Computed properties of SnSiSe (P4/nmm)

SnSiSe was built from ZrSiSe (P4/nmm) by replacing Zr by Sn.

Method
PBEsol: plane-wave DFT (VASP), gave the structure
PET-OMAD-S: machine-learned potential, relaxed for itself
r2SCAN: meta-GGA DFT (VASP), relaxed for itself

Computing times, on virtual CPUs of a shared Intel Xeon server
Method | k-points | One run
PBEsol (VASP) | 11×11×5 | 63 s on 1 CPU
r2SCAN (VASP) | 11×11×5 | 3.2 min on 1 CPU
HSE06 (VASP) | 6×6×3 | 4.8 min on 8 CPUs
PET-OMAD-S | n/a | under 1 s on 1 CPU
One run is the wall time to compute the 6-atom cell from scratch, at fixed geometry with those k-points, plus any analysis of its bands, orbitals and charges, which differs between methods.

The cell's proportions changed by 23% as it relaxed. A machine-learned potential finds that this structure, once disturbed, distorts and gains at least 75 meV per atom. PBEsol: This metal's shear constants change too much with the k-mesh or smearing to give. The density of states is a broadened average over interpolated bands, and can be 20% or more from the value at the Fermi level itself.

Structure
The crystal is tetragonal (P4/nmm). Its primitive cell in POSCAR format:
SnSiSe
1.0
3.5811 0 0
0 3.5811 0
0 0 10.1165
Si Se Sn
2 2 2
Direct
0 0 0
0.5 0.5 0
0.5 0 0.6315
0 0.5 0.3685
0 0.5 0.7543
0.5 0 0.2457

Properties
Property | PBEsol | PET-OMAD-S | r2SCAN
Formation energy (eV/atom) | −0.013 | 0.024 | n/a
Volume per atom (Å³) | 21.62 | 21.71 | 22.65
Bulk modulus (GPa) | 51 | n/a | n/a
Density of states at E_F (states/eV per atom) | 0.29 | n/a | 0.26
Highest phonon at Γ (cm⁻¹) | 254 | 284 | 219

It has no band gap in PBEsol.

Stability
At 0 K, PBEsol finds no imaginary vibration at the zone centre, though r2SCAN finds it unstable, with imaginary vibration at the zone centre (down to 36i cm⁻¹).